Tetragonal TaRu2Sb from first principles

TaRu2Sb was derived from HfRu2Sb (P4/mmm) by replacing Hf by Ta.

r2SCAN: meta-GGA DFT (our DFT code), gave the structure
PBEsol: plane-wave DFT (our DFT code), relaxed for itself

Computing times, on virtual CPUs of a shared AMD EPYC server
Method | k-points | One run
r2SCAN (our DFT code) | 9×9×11 | 31 s on 1 CPU
PBEsol (our DFT code) | 9×9×11 | 21 s on 1 CPU
MN15-L (VASP) | 9×9×11 | not given
MS2 (VASP) | 9×9×11 | not given
HSE06 (our DFT code) | 7×7×9 | 46 s on 2 CPUs
PBEsol+DMFT (w2dynamics) | 14×12×12 | not given
One run is the wall time to compute the 4-atom cell from scratch, at fixed geometry with those k-points, plus any analysis of its bands, orbitals and charges, which differs between methods. DMFT's k-points and times are for primitive cells, which can have fewer atoms, and one run covers its bands and all the iterations of its loop.

A machine-learned potential finds that this structure, once disturbed, distorts and gains at least 33 meV per atom. The plasma energy is the unscreened one, from the bands' slopes on the Fermi surface, which was sampled on a fine grid of its own, and not on the k-mesh. It is not the plasmon's energy, which is shifted by transitions between bands. Among metals that have been measured, Drude fits to optical data mostly come within 10% of such values for simple and noble metals. They are up to about 40% lower for transition metals and their compounds, and lower still for strongly correlated ones. The mean over directions is a root mean square, and can be far from the value in any one direction: here the values in the basal plane and along c differ by a factor of up to 1.7. Spin-orbit coupling can matter with Ta: in tests on metals with 5d elements, it lowered the plasma energy by 5% typically and 17% at most. The product ρλ of resistivity and mean free path follows from the Fermi surface alone, which was sampled on a fine grid of its own, and not on the k-mesh. It assumes one mean free path λ for all electrons, and gives neither ρ nor λ by itself. The smaller it is, the less resistivity a thin film's or wire's surfaces add. As a guide to real films it is rough: among metals that have been measured, fits to resistivity against thickness match it for some, and are larger for most, at times tenfold. The mean over directions is a harmonic one, and can be far from the value in any one direction: here the values in the basal plane and along c differ by a factor of up to 2.9. Spin-orbit coupling can matter with Ta: in tests on W and Pt, it raised ρλ by 10 to 25%.

The crystal is tetragonal (P4/mmm). Its primitive cell in JSON:
{"lattice_angstrom": [[4.241, 0.0, 0.0], [0.0, 4.241, 0.0], [0.0, 0.0, 3.5936]], "species": ["Ru", "Ru", "Sb", "Ta"], "fractional": [[0.0, 0.5, 0.5], [0.5, 0.0, 0.5], [0.5, 0.5, 0.0], [0.0, 0.0, 0.0]]}

Property | r2SCAN | PBEsol
Formation energy (eV/atom) | −0.085 | −0.065
Volume per atom (Å³) | 16.16 | 15.93
Drude plasma energy (mean over directions), in eV | 4.97 | 5.17
Resistivity times mean free path, ρλ (mean over directions), in 10⁻¹⁶ Ω m² | 9.6 | 8.6

It has no band gap in r2SCAN, and the states at the Fermi level are mainly Ru d and Ta d. It has none in HSE06 either. Dynamical mean-field theory (PBEsol+DMFT in w2dynamics; U = 4.7 eV and J = 0.62 eV on Ru d; a static U of 2 eV on Sb p) describes the paramagnet at 600 K. Such results depend on U and J, and some true Mott insulators stay metals. The paramagnet is a Fermi liquid. It has a mass enhancement of 1.1 and no large unscreened d moment.

At 0 K, PBEsol finds it unstable, with imaginary vibration at the zone centre (down to 69i cm⁻¹).